Relaxed structures: Ru5Co3

The amount of Mo in Ru5Co3 was varied, by putting it in place of one Ru atom (site 4 of 5) in cells of 32 and 8 atoms. In each cell the atoms and the lattice relaxed.

Mo substituting for Ru (site 4 of 5) in Ru5Co3 (P3m1), 5% Mo, spin-polarized, relaxed in PBEsol:
{"group": "P3m1", "cell": {"a": 5.288, "c": 16.348}, "sites": [["Co", "1a", 0, 0, 0.1795], ["Co", "1b", "1/3", "2/3", 0.0645], ["Co", "1b", "1/3", "2/3", 0.8193], ["Co", "3d", 0.3325, 0.1663, 0.064], ["Co", "3d", 0.336, 0.168, 0.8201], ["Co", "3d", 0.5, 0.0001, 0.1792], ["Mo", "1a", 0, 0, 0.6965], ["Ru", "1a", 0, 0, 0.4332], ["Ru", "1a", 0, 0, 0.9413], ["Ru", "1b", "1/3", "2/3", 0.3031], ["Ru", "1b", "1/3", "2/3", 0.5651], ["Ru", "3d", 0.0011, 0.5005, 0.6953], ["Ru", "3d", 0.0012, 0.5006, 0.9421], ["Ru", "3d", 0.0015, 0.5007, 0.432], ["Ru", "3d", 0.3331, 0.1665, 0.3027], ["Ru", "3d", 0.3342, 0.1671, 0.5638]]}

Mo substituting for Ru (site 4 of 5) in Ru5Co3 (P3m1), 20% Mo, spin-polarized, relaxed in PBEsol:
8
Lattice="2.6531 0 0 -1.3266 2.2977 0 0 0 16.4835" pbc="T T T"
Co 0 1.532 1.073
Co 1.327 0.766 2.955
Ru 0 1.532 4.979
Ru 1.327 0.766 7.083
Ru 0 1.532 9.229
Mo 1.327 0.766 11.489
Co 0 1.532 13.571
Ru 1.327 0.766 15.556
